Fe4Co3Ni9 (P-4m2)

The starting structure is that of Ni3Fe (Pm-3m), with 1/4 of the Ni replaced by Co in one ordered arrangement.

r2SCAN: meta-GGA DFT (our DFT code), gave the structure
PBEsol: plane-wave DFT (our DFT code), relaxed for itself
PBEsol+SOC: plane-wave DFT (VASP), at the r2SCAN geometry

Computing times, on virtual CPUs of a shared AMD EPYC server
Method | k-points | One run
r2SCAN (our DFT code) | 9×9×2 | 2.5 min on 2 CPUs
r2SCAN (VASP) | 9×9×2 | not given
PBEsol (our DFT code) | 9×9×2 | 2.8 min on 1 CPU
PBEsol+SOC (VASP) | 9×9×2 | not given
mBEEF (VASP) | 9×9×2 | not given
r2SCAN+rVV10 (our DFT code) | 9×9×2 | 92 s on 2 CPUs
HSE06 (our DFT code) | 9×9×2 | 1.7 min on 16 CPUs
HSE12s (our DFT code) | 9×9×2 | 2 min on 16 CPUs
PBEsol+DMFT (w2dynamics) | 10×10×2 | not given
One run is the wall time to compute the 16-atom cell from scratch, at fixed geometry with those k-points, plus any analysis of its bands, orbitals and charges, which differs between methods. DMFT's k-points and times are for primitive cells, which can have fewer atoms, and one run covers its bands and all the iterations of its loop.

r2SCAN tends to overstate a metal's moments. The density of states is a broadened average over interpolated bands, and can be 20% or more from the value at the Fermi level itself. The spins were started parallel, and another order may lie lower. The k-mesh alone can make changes of about 3% in the density of states, so its trend here is hardly resolved.

data_Fe4Co3Ni9
_symmetry_space_group_name_H-M 'P-4m2'
_symmetry_Int_Tables_number 115
_cell_length_a 3.534
_cell_length_b 3.534
_cell_length_c 13.926
_cell_angle_alpha 90
_cell_angle_beta 90
_cell_angle_gamma 90
loop_
_atom_site_label
_atom_site_fract_x
_atom_site_fract_y
_atom_site_fract_z
Fe1 0 0 0.2523
Fe2 0 0 0
Fe3 0 0 0.5
Co1 0 0.5 0.3755
Co2 0.5 0.5 0.5
Ni1 0.5 0.5 0.2494
Ni2 0.5 0 0.1252
Ni3 0 0.5 0.1247
Ni4 0.5 0.5 0
Ni5 0.5 0 0.3733

Property | r2SCAN | PBEsol | PBEsol+SOC
Formation energy (eV/atom) | −0.111 | −0.065 | n/a
Bulk modulus (GPa) | n/a | 228 | n/a
Density of states within 0.4 eV of E_F (states/eV per atom) | 0.58 | 0.84 | 0.85
Shear modulus (GPa) | n/a | 113 | n/a

The hybrid HSE06 in our DFT code disagrees on the density of states within 0.4 eV of E_F, giving 0.21 states/eV per atom. The force field EAM disagrees on the shear modulus, giving 65 GPa.

At 0 K, PBEsol finds no imaginary vibration at the zone centre.